Relaxed structures: Co2HfSi2

In strained Co2HfSi2, one Hf atom in 5 was replaced by Sc or Zr. All runs used one cell of 25 atoms, in which the atoms and the lattice normal to the strained plane relaxed.

Sc substituting for Hf in Co2HfSi2 (I4/mmm), under -1.5% of biaxial strain in the (001) plane (on the ordered crystal's own axes), 1 in 5, relaxed in PBE (VASP):
{"group": "I4/m", "cell": {"a": 8.228, "c": 9.709}, "sites": [["Co", "4d", 0, 0.5, 0.25], ["Co", "16i", 0.1003, 0.7994, 0.2503], ["Hf", "8h", 0.101, 0.2997, 0.5], ["Sc", "2a", 0, 0, 0], ["Si", "4e", 0, 0, 0.3794], ["Si", "16i", 0.0998, 0.3, 0.1205]]}

Zr substituting for Hf in Co2HfSi2 (I4/mmm), under -1.5% of biaxial strain in the (001) plane (on the ordered crystal's own axes), 1 in 5, relaxed in PBE (VASP):
{"group": "I4/m", "cell": {"a": 8.228, "c": 9.717}, "sites": [["Co", "4d", 0, 0.5, 0.25], ["Co", "16i", 0.1001, 0.7998, 0.2508], ["Hf", "8h", 0.1, 0.3001, 0.5], ["Si", "4e", 0, 0, 0.3797], ["Si", "16i", 0.0997, 0.2998, 0.1204], ["Zr", "2a", 0, 0, 0]]}
